Relaxed structures: Cd2Hg2Se3Te

In Cd2Hg2Se3Te, every Cd atom was replaced by Be, Mg, Sn or Pb. Each began in the structure of Cd2Hg2Se3Te, and the atoms and the lattice relaxed within its symmetry.

Mg2Hg2Se3Te (R3m), relaxed in PBEsol (VASP):
{"group": "R3m", "cell": {"a": 4.357, "c": 42.216}, "sites": [["Hg", "3a", 0, 0, 0.5055], ["Hg", "3a", 0, 0, 0.7453], ["Mg", "3a", 0, 0, 0.2517], ["Mg", "3a", 0, 0, 0.9968], ["Se", "3a", 0, 0, 0.0579], ["Se", "3a", 0, 0, 0.3128], ["Se", "3a", 0, 0, 0.5684], ["Te", "3a", 0, 0, 0.8117]]}

Mg2Hg2Se3Te (Cm), held on the lattice of Cd2Hg2Se3Te, relaxed in PBEsol (VASP):
{"group": "Cm", "cell": {"a": 7.621, "b": 4.397, "c": 14.548, "beta": 100.04}, "sites": [["Hg", "2a", 0.0052, 0.5, 0.516], ["Hg", "2a", 0.2458, 0.5, 0.2368], ["Mg", "2a", 0.2518, 0, 0.7553], ["Mg", "2a", 0.4973, 0.5, 0.9916], ["Se", "2a", 0.0581, 0, 0.1741], ["Se", "2a", 0.0677, 0.5, 0.7032], ["Se", "2a", 0.3126, 0, 0.9376], ["Te", "2a", 0.3116, 0.5, 0.4353]]}
